Relaxed structures: Pd2GeSi

Superlattices of Pd2GeSi and Pt2GeSi were built with (100) interfaces. Each has n planes of Pd and then n of Pt, and n was varied. Indices refer to the conventional cell of the ordered crystal (Pmc21). Each stands free: its atoms and lattice relaxed, so the two kinds of layer share one in-plane lattice. The two pure crystals are given unstrained, in the same structure.

Pd2GeSi (Pmc21), relaxed in TPSS (VASP):
{"group": "Pmc2_1", "cell": {"a": 3.425, "b": 6.269, "c": 5.746}, "sites": [["Ge", "2a", 0, 0.3218, 0.1777], ["Pd", "2a", 0, 0.0583, 0.5075], ["Pd", "2b", 0.5, 0.4344, 0.4977], ["Si", "2b", 0.5, 0.177, 0.8171]]}

PdPtGeSi (Pmc21), 1 + 1 superlattice, relaxed in r2SCAN (VASP):
{"group": "Pmc2_1", "cell": {"a": 3.599, "b": 6.126, "c": 5.685}, "sites": [["Ge", "2a", 0, 0.3319, 0.8181], ["Pd", "2a", 0, 0.0481, 0.5014], ["Pt", "2b", 0.5, 0.4328, 0.4963], ["Si", "2b", 0.5, 0.172, 0.1842]]}

PdPtGeSi (Pmc21), 1 + 1 superlattice, relaxed in PBE (GPAW):
{"group": "Pmc2_1", "cell": {"a": 3.627, "b": 6.174, "c": 5.724}, "sites": [["Ge", "2a", 0, 0.332, 0.8182], ["Pd", "2a", 0, 0.0497, 0.4994], ["Pt", "2b", 0.5, 0.4329, 0.4968], ["Si", "2b", 0.5, 0.1697, 0.1855]]}

PdPtGeSi (Pmc21), 1 + 1 superlattice, relaxed in TPSS (VASP):
{"group": "Pmc2_1", "cell": {"a": 3.594, "b": 6.134, "c": 5.68}, "sites": [["Ge", "2a", 0, 0.331, 0.8214], ["Pd", "2a", 0, 0.0526, 0.4963], ["Pt", "2b", 0.5, 0.4305, 0.4991], ["Si", "2b", 0.5, 0.1698, 0.1832]]}

PdPtGeSi (Pc), 2 + 2 superlattice, relaxed in r2SCAN (VASP):
{"group": "Pc", "cell": {"a": 7.233, "b": 6.12, "c": 5.656, "beta": 90.1}, "sites": [["Ge", "2a", 0.4984, 0.3347, 0.8178], ["Ge", "2a", 0.9995, 0.3315, 0.818], ["Pd", "2a", 0.0008, 0.0512, 0.4981], ["Pd", "2a", 0.2488, 0.4372, 0.4991], ["Pt", "2a", 0.5003, 0.0519, 0.5021], ["Pt", "2a", 0.7501, 0.4345, 0.4945], ["Si", "2a", 0.2518, 0.1664, 0.1865], ["Si", "2a", 0.7502, 0.169, 0.1839]]}

PdPtGeSi (Pc), 2 + 2 superlattice, relaxed in PBE (GPAW):
{"group": "Pc", "cell": {"a": 7.283, "b": 6.167, "c": 5.704, "beta": 90.1}, "sites": [["Ge", "2a", 0, 0.3319, 0.818], ["Ge", "2a", 0.4983, 0.3355, 0.8179], ["Pd", "2a", 0.0007, 0.0524, 0.4965], ["Pd", "2a", 0.2488, 0.4364, 0.4996], ["Pt", "2a", 0.5002, 0.0527, 0.5007], ["Pt", "2a", 0.7502, 0.4343, 0.4951], ["Si", "2a", 0.2514, 0.1654, 0.1873], ["Si", "2a", 0.7504, 0.1673, 0.1849]]}

Pt2GeSi (Pmc21), relaxed in TPSS (VASP):
{"group": "Pmc2_1", "cell": {"a": 3.662, "b": 6.066, "c": 5.695}, "sites": [["Ge", "2a", 0, 0.3386, 0.1801], ["Pt", "2a", 0, 0.0502, 0.4978], ["Pt", "2b", 0.5, 0.4305, 0.5041], ["Si", "2b", 0.5, 0.1644, 0.818]]}
